Relaxed structures: BaAg2Sn2

Films of BaAg2Sn2 with (100) faces were cut to different thicknesses. Each has the bulk's composition, and bare surfaces. The in-plane lattice was held at the bulk's, and all atoms relaxed.

BaAg2Sn2 (I4/mmm), relaxed in r2SCAN:
{"group": "I4/mmm", "cell": {"a": 4.844, "c": 11.523}, "sites": [["Ag", "4d", 0, 0.5, 0.25], ["Ba", "2a", 0, 0, 0], ["Sn", "4e", 0, 0, 0.3746]]}

BaAg2Sn2 (I4/mmm), relaxed in r2SCAN+SOC:
{"group": "I4/mmm", "cell": {"a": 4.843, "c": 11.512}, "sites": [["Ag", "4d", 0, 0.5, 0.25], ["Ba", "2a", 0, 0, 0], ["Sn", "4e", 0, 0, 0.3745]]}

The (100) surface of BaAg2Sn2 (I4/mmm), 4.8 Å film, relaxed in r2SCAN:
10
Lattice="11.5229 0 0 0 4.8435 0 0 0 15.3914" pbc="T T F"
Sn 1.456 2.422 6.262
Sn 10.067 2.422 6.262
Ba 5.761 2.422 6.664
Ag 2.758 0 6.803
Ag 8.765 0 6.803
Ag 3.004 2.422 8.589
Ag 8.519 2.422 8.589
Ba 0 0 8.728
Sn 4.305 0 9.13
Sn 7.218 0 9.13

The (100) surface of BaAg2Sn2 (I4/mmm), 4.8 Å film, relaxed in PBEsol:
10
Lattice="11.3968 0 0 0 4.7761 0 0 0 15.3914" pbc="T T F"
Sn 1.453 2.388 6.245
Sn 9.943 2.388 6.245
Ba 5.698 2.388 6.707
Ag 2.748 0 6.81
Ag 8.649 0 6.81
Ag 2.95 2.388 8.581
Ag 8.447 2.388 8.581
Ba 0 0 8.685
Sn 4.245 0 9.146
Sn 7.152 0 9.146

The (100) surface of BaAg2Sn2 (I4/mmm), 4.8 Å film, relaxed in r2SCAN+SOC:
10
Lattice="11.5123 0 0 0 4.8426 0 0 0 15.3914" pbc="T T F"
Sn 1.456 2.421 6.255
Sn 10.056 2.421 6.255
Ba 5.756 2.421 6.668
Ag 2.755 0 6.805
Ag 8.757 0 6.805
Ag 3.001 2.421 8.587
Ag 8.511 2.421 8.587
Ba 0 0 8.723
Sn 4.3 0 9.137
Sn 7.212 0 9.137

The (100) surface of BaAg2Sn2 (I4/mmm), 7.2 Å film, relaxed in r2SCAN:
15
Lattice="11.5229 0 0 0 4.8435 0 0 0 17.7828" pbc="T T F"
Sn 1.428 2.422 6.299
Sn 10.095 2.422 6.299
Ba 5.761 2.422 6.612
Ag 2.692 0 6.676
Ag 8.831 0 6.676
Ba 0 0 8.891
Sn 4.325 0 8.891
Sn 7.198 0 8.891
Ag 2.792 2.422 8.891
Ag 8.731 2.422 8.891
Ag 2.692 0 11.107
Ag 8.831 0 11.107
Ba 5.761 2.422 11.17
Sn 1.428 2.422 11.484
Sn 10.095 2.422 11.484

The (100) surface of BaAg2Sn2 (I4/mmm), 7.2 Å film, relaxed in PBEsol:
15
Lattice="11.3968 0 0 0 4.7761 0 0 0 17.7828" pbc="T T F"
Sn 1.431 2.388 6.324
Sn 9.966 2.388 6.324
Ba 5.698 2.388 6.631
Ag 2.687 0 6.683
Ag 8.71 0 6.683
Ba 0 0 8.891
Sn 4.269 0 8.891
Sn 7.127 0 8.891
Ag 2.763 2.388 8.891
Ag 8.634 2.388 8.891
Ag 2.687 0 11.1
Ag 8.71 0 11.1
Ba 5.698 2.388 11.152
Sn 1.431 2.388 11.458
Sn 9.966 2.388 11.458

The (100) surface of BaAg2Sn2 (I4/mmm), 7.2 Å film, relaxed in r2SCAN+SOC:
15
Lattice="11.5123 0 0 0 4.8426 0 0 0 17.7828" pbc="T T F"
Sn 1.428 2.421 6.298
Sn 10.084 2.421 6.298
Ba 5.756 2.421 6.612
Ag 2.688 0 6.678
Ag 8.824 0 6.678
Ba 0 0 8.891
Sn 4.321 0 8.891
Sn 7.192 0 8.891
Ag 2.792 2.421 8.891
Ag 8.72 2.421 8.891
Ag 2.688 0 11.105
Ag 8.824 0 11.105
Ba 5.756 2.421 11.171
Sn 1.428 2.421 11.485
Sn 10.084 2.421 11.485

The (100) surface of BaAg2Sn2 (I4/mmm), 9.6 Å film, relaxed in r2SCAN:
20
Lattice="11.5229 0 0 0 4.8435 0 0 0 20.1742" pbc="T T F"
Sn 1.431 2.422 6.173
Sn 10.092 2.422 6.173
Ba 5.761 2.422 6.652
Ag 2.659 0 6.751
Ag 8.864 0 6.751
Ag 2.868 2.422 8.673
Ag 8.655 2.422 8.673
Ba 0 0 8.85
Sn 4.309 0 8.999
Sn 7.214 0 8.999
Sn 1.453 2.422 11.175
Sn 10.07 2.422 11.175
Ba 5.761 2.422 11.324
Ag 2.894 0 11.501
Ag 8.629 0 11.501
Ag 3.102 2.422 13.424
Ag 8.421 2.422 13.424
Ba 0 0 13.522
Sn 4.33 0 14.001
Sn 7.192 0 14.001

The (100) surface of BaAg2Sn2 (I4/mmm), 9.6 Å film, relaxed in PBEsol:
20
Lattice="11.3968 0 0 0 4.7761 0 0 0 20.1742" pbc="T T F"
Sn 1.435 2.388 6.197
Sn 9.962 2.388 6.197
Ba 5.698 2.388 6.695
Ag 2.661 0 6.787
Ag 8.736 0 6.787
Ag 2.844 2.388 8.664
Ag 8.552 2.388 8.664
Ba 0 0 8.838
Sn 4.248 0 9.049
Sn 7.149 0 9.049
Sn 1.45 2.388 11.126
Sn 9.946 2.388 11.126
Ba 5.698 2.388 11.336
Ag 2.854 0 11.51
Ag 8.543 0 11.51
Ag 3.037 2.388 13.388
Ag 8.36 2.388 13.388
Ba 0 0 13.48
Sn 4.264 0 13.977
Sn 7.133 0 13.977

The (100) surface of BaAg2Sn2 (I4/mmm), 9.6 Å film, relaxed in r2SCAN+SOC:
20
Lattice="11.5123 0 0 0 4.8426 0 0 0 20.1742" pbc="T T F"
Sn 1.432 2.421 6.174
Sn 10.08 2.421 6.174
Ba 5.756 2.421 6.649
Ag 2.659 0 6.75
Ag 8.853 0 6.75
Ag 2.864 2.421 8.675
Ag 8.648 2.421 8.675
Ba 0 0 8.849
Sn 4.305 0 8.998
Sn 7.207 0 8.998
Sn 1.451 2.421 11.176
Sn 10.061 2.421 11.176
Ba 5.756 2.421 11.325
Ag 2.892 0 11.5
Ag 8.62 0 11.5
Ag 3.097 2.421 13.424
Ag 8.415 2.421 13.424
Ba 0 0 13.525
Sn 4.324 0 14
Sn 7.188 0 14
